Relaxed structures: Mg2Zn4S5Se

In Mg2Zn4S5Se, one S atom in 15 (site 5 of 5) was replaced by Cl or As. All runs used one cell of 36 atoms, in which the atoms and the lattice relaxed.

Mg2Zn4S5Se (P3m1), relaxed in PBE (VASP):
{"group": "P3m1", "cell": {"a": 3.933, "c": 19.41}, "sites": [["Mg", "1b", "1/3", "2/3", 0.156], ["Mg", "1c", "2/3", "1/3", 0.344], ["S", "1a", 0, 0, 0.1121], ["S", "1a", 0, 0, 0.632], ["S", "1b", "1/3", "2/3", 0.9519], ["S", "1c", "2/3", "1/3", 0.471], ["S", "1c", "2/3", "1/3", 0.7919], ["Se", "1b", "1/3", "2/3", 0.2891], ["Zn", "1a", 0, 0, 0.5105], ["Zn", "1a", 0, 0, 0.9907], ["Zn", "1b", "1/3", "2/3", 0.8304], ["Zn", "1c", "2/3", "1/3", 0.6704]]}

Cl substituting for S (site 5 of 5) in Mg2Zn4S5Se (P3m1), 1 in 15, relaxed in PBE (VASP):
{"group": "P31m", "cell": {"a": 6.851, "c": 19.612}, "sites": [["Cl", "1a", 0, 0, 0.8783], ["Mg", "3c", 0, 0.3507, 0.8379], ["Mg", "3c", 0, 0.6656, 0.6522], ["S", "1a", 0, 0, 0.3682], ["S", "2b", "1/3", "2/3", 0.368], ["S", "2b", "1/3", "2/3", 0.8878], ["S", "3c", 0, 0.3375, 0.0497], ["S", "3c", 0, 0.6665, 0.5276], ["S", "3c", 0, 0.668, 0.2095], ["Se", "3c", 0, 0.3324, 0.7081], ["Zn", "1a", 0, 0, 0.0358], ["Zn", "1a", 0, 0, 0.4888], ["Zn", "2b", "1/3", "2/3", 0.012], ["Zn", "2b", "1/3", "2/3", 0.4886], ["Zn", "3c", 0, 0.3364, 0.173], ["Zn", "3c", 0, 0.6669, 0.3308]]}

As substituting for S (site 5 of 5) in Mg2Zn4S5Se (P3m1), 1 in 15, spin-polarized, relaxed in PBE (VASP):
{"group": "P31m", "cell": {"a": 6.816, "c": 19.607}, "sites": [["As", "1a", 0, 0, 0.1096], ["Mg", "3c", 0, 0.3494, 0.1609], ["Mg", "3c", 0, 0.6675, 0.3469], ["S", "1a", 0, 0, 0.6317], ["S", "2b", "1/3", "2/3", 0.1099], ["S", "2b", "1/3", "2/3", 0.6318], ["S", "3c", 0, 0.3359, 0.9484], ["S", "3c", 0, 0.6669, 0.4724], ["S", "3c", 0, 0.6678, 0.79], ["Se", "3c", 0, 0.3348, 0.2923], ["Zn", "1a", 0, 0, 0.5117], ["Zn", "1a", 0, 0, 0.9874], ["Zn", "2b", "1/3", "2/3", 0.5116], ["Zn", "2b", "1/3", "2/3", 0.9876], ["Zn", "3c", 0, 0.3351, 0.8284], ["Zn", "3c", 0, 0.6668, 0.67]]}
